Mg5Lu (P4/mmm)

Mg5Lu was derived from Mg5Y (Cmmm) by relaxing it anew from a structure of space group P4/mmm, then replacing Y by Lu.

How was it computed?
The geometry is from r2SCAN (VASP, 500 eV cutoff) under symmetry constraints. Values from PBEsol (GPAW) and the machine-learned potential PET-MAD-S 1.6 follow a separate relaxation.

Computing times, on virtual CPUs of a shared Intel Xeon server
Method | k-points | One run
r2SCAN (VASP) | 10×10×3 | not given
PBEsol (GPAW) | 10×10×3 | 1.9 min on 2 CPUs
rSCAN (VASP) | 10×10×3 | not given
HSE06 (VASP) | 10×10×4 | not given
HSEsol (VASP) | 10×10×4 | not given
PET-MAD-S 1.6 | n/a | under 1 s on 1 CPU
One run is the wall time to compute the 6-atom cell from scratch, at fixed geometry with those k-points, plus any analysis of its bands, orbitals and charges, which differs between methods. HSE06 (VASP) takes its exact exchange from every second k-point along each axis. HSEsol (VASP) takes its exact exchange from every second k-point along each axis.

Optical values are for the mean permittivity over polarisations, from direct transitions, broadened by 0.1 eV or more, and lack excitons, local fields and phonons. They have a k-mesh of their own (24×24×8), which can leave them a few per cent off. Free electrons have Gaussian fillings of 0.2 eV here, and an assumed damping of 0.1 eV. In tests on known metals, the reflectance of orange or red light was typically 5 points off, but up to 30 in coloured ones such as copper and gold. In tests on known crystals, the index and extinction at 193 nm were typically 0.1 off, and at times 0.6.

What does the calculation predict?
Property | r2SCAN | PBEsol | PET-MAD-S 1.6
Formation energy (eV/atom) | −0.025 | −0.012 | −0.024
Volume per atom (Å³) | 23.38 | 23.12 | 23.63
Reflectance at 589 nm (%) | 76.8 | 79.3 | n/a
Refractive index at 589 nm | 1.97 | 1.75 | n/a
Extinction coefficient at 193 nm | 1.45 | 1.41 | n/a
Bulk modulus (GPa) | n/a | n/a | 40

It has no band gap in r2SCAN. It has none in HSE06 or HSEsol either.

What is known of its stability?
At 0 K, PBEsol in the program VASP finds no imaginary vibration at the zone centre.

Where are the atoms?
data_Mg5Lu
_symmetry_space_group_name_H-M 'P4/mmm'
_symmetry_Int_Tables_number 123
_cell_length_a 3.465
_cell_length_b 3.465
_cell_length_c 11.685
_cell_angle_alpha 90
_cell_angle_beta 90
_cell_angle_gamma 90
loop_
_atom_site_label
_atom_site_fract_x
_atom_site_fract_y
_atom_site_fract_z
Mg1 0.5 0.5 0.5
Mg2 0 0 0.3398
Mg3 0.5 0.5 0.1843
Lu1 0 0 0